Relaxed structures from a DFT study of Cu on Ga's site in GaAs (F-43m)

They can include metastable forms and reference structures, such as a clean host or a free molecule. Learned potentials proposed many of the starting structures, and made any amorphous part.

A periodic cell (As27CuGa26, charge -1, net moment 1 μB), relaxed in DD-RSH-CAM:
54
Lattice="-8.502 0 8.502 0 8.502 8.502 -8.502 8.502 0" pbc="T T T"
Ga -2.798 0.004 2.799
Ga -5.665 2.833 2.836
As -7.076 7.091 4.23
As -9.906 9.929 4.239
As -4.253 4.262 4.251
Ga -5.704 0.003 5.702
Ga -2.84 2.833 5.662
Ga -5.675 5.684 5.673
Ga -8.497 8.498 5.655
As -7.081 4.238 7.081
As -9.915 7.089 7.089
As -4.231 7.091 7.074
As -12.767 9.929 7.097
As -7.082 9.919 7.083
As -9.925 12.752 7.078
Ga -8.501 5.654 8.502
Ga -11.35 8.499 8.507
Ga -5.655 8.498 8.497
Ga -8.502 11.342 8.502
Ga -11.327 14.18 8.519
Cu -8.496 16.983 8.508
Ga -14.2 11.326 8.55
As -9.921 4.241 9.922
As -12.774 7.091 9.928
As -7.088 7.089 9.918
As -15.644 9.876 9.867
As -9.92 9.919 9.922
As -4.237 9.928 9.906
As -12.753 12.753 9.922
As -7.08 12.755 9.925
As -9.876 15.581 9.876
Ga -11.333 5.683 11.329
Ga -14.201 8.569 11.305
Ga -16.956 11.328 11.308
Ga -11.345 11.337 11.35
Ga -14.166 14.172 11.338
Ga -8.525 14.179 11.328
Ga -8.507 8.499 11.351
As -9.929 7.089 12.771
As -12.75 9.903 12.756
As -7.095 9.931 12.766
As -15.583 12.753 12.752
As -9.917 12.752 12.758
As -12.75 15.6 12.755
Ga -11.3 8.567 14.203
Ga -14.156 11.338 14.161
Ga -8.552 11.321 14.203
Ga -16.984 14.178 14.176
Ga -11.337 14.169 14.17
As -9.855 9.865 15.649
As -12.747 12.752 15.591
As -15.633 15.581 15.627
Ga -11.3 11.32 16.956
Ga -14.181 14.18 16.982

A periodic cell (As27CuGa26, charge -2), relaxed in DD-RSH-CAM:
54
Lattice="-8.502 0 8.502 0 8.502 8.502 -8.502 8.502 0" pbc="T T T"
As -7.085 7.089 4.221
As -9.924 9.927 4.236
As -4.254 4.268 4.253
Ga -8.502 8.502 5.648
Ga -5.679 5.692 5.674
Ga -11.329 11.346 5.673
As -7.078 4.234 7.078
As -9.919 7.085 7.086
As -4.225 7.088 7.085
As -12.766 9.929 7.077
As -7.084 9.92 7.085
As -9.918 12.783 7.086
Ga -8.5 5.648 8.5
Ga -11.355 8.504 8.501
Ga -5.65 8.501 8.503
Ga -8.502 11.357 8.502
Cu -8.497 16.976 8.506
Ga -14.201 11.304 8.552
Ga -11.311 14.199 8.563
As -9.922 4.238 9.925
As -12.779 7.089 9.919
As -7.086 7.085 9.922
As -15.654 9.874 9.851
As -9.917 9.92 9.921
As -4.237 9.926 9.925
As -12.756 12.744 9.91
As -7.086 12.785 9.918
As -9.89 15.641 9.886
Ga -11.331 5.688 11.328
Ga -14.21 8.572 11.293
Ga -16.954 11.304 11.303
Ga -5.676 11.346 11.327
Ga -14.166 14.151 11.341
Ga -8.567 14.201 11.307
Ga -11.319 16.956 11.318
Ga -8.501 8.504 11.359
Ga -11.348 11.337 11.353
As -15.598 12.745 12.75
As -9.919 7.086 12.779
As -12.75 9.893 12.756
As -7.076 9.93 12.77
As -9.903 12.742 12.76
As -12.751 15.58 12.754
Ga -11.291 8.569 14.214
Ga -14.154 11.338 14.157
Ga -8.555 11.298 14.208
Ga -11.338 14.149 14.166
Ga -16.942 14.2 14.197
Ga -14.186 16.956 14.187
As -12.745 12.742 15.601
As -15.618 15.641 15.618
As -9.847 9.864 15.663
Ga -14.196 14.2 16.94
Ga -11.3 11.301 16.955

A periodic cell (As27CuGa26, net moment 2 μB), relaxed in DD-RSH-CAM:
54
Lattice="-8.502 0 8.502 0 8.502 8.502 -8.502 8.502 0" pbc="T T T"
Ga -5.676 2.855 2.827
Ga -2.851 0.022 2.85
As -4.25 4.253 4.252
As -7.08 7.078 4.252
As -9.916 9.926 4.256
Ga -5.651 0.022 5.651
Ga -2.826 2.856 5.675
Ga -11.333 5.661 5.672
Ga -5.676 5.665 5.677
Ga -8.499 8.503 5.667
As -7.086 4.219 7.087
As -9.914 7.077 7.089
As -4.251 7.078 7.083
As -12.747 9.925 7.088
As -7.087 9.925 7.088
As -9.916 12.78 7.086
Cu -8.503 0.008 8.501
Ga -8.502 5.648 8.503
Ga -14.176 5.7 8.476
Ga -2.823 5.704 8.529
Ga -11.336 8.503 8.505
Ga -5.668 8.502 8.5
Ga -14.189 11.31 8.532
Ga -8.502 11.36 8.502
As -9.916 4.218 9.92
As -12.75 7.079 9.925
As -7.089 7.076 9.916
As -15.586 9.838 9.918
As -9.916 9.925 9.918
As -4.256 9.924 9.917
As -12.756 12.746 9.908
As -7.086 12.779 9.919
As -9.934 15.631 9.94
Ga -11.326 5.666 11.329
Ga -5.672 5.659 11.331
Ga -8.504 8.501 11.337
Ga -16.97 11.308 11.316
Ga -11.338 11.352 11.335
Ga -8.531 14.202 11.33
Ga -14.154 8.52 11.351
As -7.087 9.924 12.749
As -15.596 12.746 12.75
As -9.921 7.078 12.755
As -12.751 9.931 12.754
As -9.912 12.745 12.757
As -12.754 15.563 12.752
Ga -11.349 8.521 14.158
Ga -8.536 11.312 14.187
Ga -14.17 11.351 14.168
Ga -16.974 14.207 14.18
As -9.92 9.85 15.587
As -12.749 12.745 15.595
As -15.564 15.631 15.574
Ga -11.32 11.312 16.973
